Relaxed structures: HfZr2N3

A uniaxial stress strained HfZr2N3 along [11-20]. Positive strain is tensile. The atoms and the rest of the lattice relaxed, so that the only stress is the imposed one.

HfZr2N3 (P-3m1), relaxed in r2SCAN (VASP):
{"group": "P-3m1", "cell": {"a": 3.168, "c": 16.407}, "sites": [["Hf", "2d", "1/3", "2/3", 0.0824], ["N", "1a", 0, 0, 0], ["N", "1b", 0, 0, 0.5], ["N", "2c", 0, 0, 0.1634], ["N", "2c", 0, 0, 0.3321], ["Zr", "2d", "1/3", "2/3", 0.4162], ["Zr", "2d", "1/3", "2/3", 0.7514]]}

HfZr2N3 (P-3m1), -0.5% uniaxial strain along [11-20], relaxed in r2SCAN (VASP):
{"group": "C2/m", "cell": {"a": 5.493, "b": 3.152, "c": 16.42, "beta": 90.0}, "sites": [["Hf", "4i", 0.1664, 0.5, 0.0824], ["N", "2a", 0, 0, 0], ["N", "2c", 0, 0, 0.5], ["N", "4i", 0, 0, 0.6679], ["N", "4i", 0.0001, 0, 0.8366], ["Zr", "4i", 0.1665, 0.5, 0.4162], ["Zr", "4i", 0.1666, 0.5, 0.7514]]}

HfZr2N3 (P-3m1), -0.5% uniaxial strain along [11-20], relaxed in PBE (VASP):
{"group": "C2/m", "cell": {"a": 5.511, "b": 3.162, "c": 16.459, "beta": 90.0}, "sites": [["Hf", "4i", 0.1665, 0.5, 0.0826], ["N", "2a", 0, 0, 0], ["N", "2c", 0, 0, 0.5], ["N", "4i", 0, 0, 0.6677], ["N", "4i", 0, 0, 0.8361], ["Zr", "4i", 0.1666, 0.5, 0.4163], ["Zr", "4i", 0.1666, 0.5, 0.7511]]}

HfZr2N3 (P-3m1), +0.5% uniaxial strain along [11-20], relaxed in r2SCAN (VASP):
{"group": "C2/m", "cell": {"a": 5.479, "b": 3.183, "c": 16.395, "beta": 90.0}, "sites": [["Hf", "4i", 0.1669, 0.5, 0.9176], ["N", "2a", 0, 0, 0], ["N", "2c", 0, 0, 0.5], ["N", "4i", 0, 0, 0.6679], ["N", "4i", 0.0001, 0, 0.8366], ["Zr", "4i", 0.1668, 0.5, 0.2486], ["Zr", "4i", 0.1668, 0.5, 0.5838]]}

HfZr2N3 (P-3m1), +0.5% uniaxial strain along [11-20], relaxed in PBE (VASP):
{"group": "C2/m", "cell": {"a": 5.497, "b": 3.193, "c": 16.432, "beta": 90.0}, "sites": [["Hf", "4i", 0.1669, 0.5, 0.9173], ["N", "2a", 0, 0, 0], ["N", "2c", 0, 0, 0.5], ["N", "4i", 0, 0, 0.6677], ["N", "4i", 0, 0, 0.836], ["Zr", "4i", 0.1668, 0.5, 0.249], ["Zr", "4i", 0.1668, 0.5, 0.5837]]}

HfZr2N3 (P-3m1), +1% uniaxial strain along [11-20], relaxed in r2SCAN (VASP):
{"group": "C2/m", "cell": {"a": 5.472, "b": 3.199, "c": 16.383, "beta": 90.0}, "sites": [["Hf", "4i", 0.1673, 0.5, 0.9176], ["N", "2a", 0, 0, 0], ["N", "2c", 0, 0, 0.5], ["N", "4i", 0, 0, 0.6679], ["N", "4i", 0.0001, 0, 0.8366], ["Zr", "4i", 0.1669, 0.5, 0.2486], ["Zr", "4i", 0.167, 0.5, 0.5838]]}

HfZr2N3 (P-3m1), +1% uniaxial strain along [11-20], relaxed in PBE (VASP):
{"group": "C2/m", "cell": {"a": 5.49, "b": 3.209, "c": 16.419, "beta": 90.0}, "sites": [["Hf", "4i", 0.1671, 0.5, 0.9173], ["N", "2a", 0, 0, 0], ["N", "2c", 0, 0, 0.5], ["N", "4i", 0, 0, 0.6677], ["N", "4i", 0.0001, 0, 0.836], ["Zr", "4i", 0.1669, 0.5, 0.249], ["Zr", "4i", 0.1669, 0.5, 0.5837]]}

HfZr2N3 (P-3m1), +1% uniaxial strain along [11-20], other dimensions held, relaxed in r2SCAN (VASP):
{"group": "C2/m", "cell": {"a": 5.486, "b": 3.199, "c": 16.407, "beta": 90.0}, "sites": [["Hf", "4i", 0.1672, 0.5, 0.9176], ["N", "2a", 0, 0, 0], ["N", "2c", 0, 0, 0.5], ["N", "4i", 0, 0, 0.6679], ["N", "4i", 0.0001, 0, 0.8366], ["Zr", "4i", 0.1669, 0.5, 0.2486], ["Zr", "4i", 0.1669, 0.5, 0.5838]]}

HfZr2N3 (P-3m1), +1% uniaxial strain along [11-20], other dimensions held, relaxed in PBE (VASP):
{"group": "C2/m", "cell": {"a": 5.504, "b": 3.209, "c": 16.447, "beta": 90.0}, "sites": [["Hf", "4i", 0.1671, 0.5, 0.9173], ["N", "2a", 0, 0, 0], ["N", "2c", 0, 0, 0.5], ["N", "4i", 0, 0, 0.6677], ["N", "4i", 0.0001, 0, 0.836], ["Zr", "4i", 0.1669, 0.5, 0.249], ["Zr", "4i", 0.1669, 0.5, 0.5837]]}
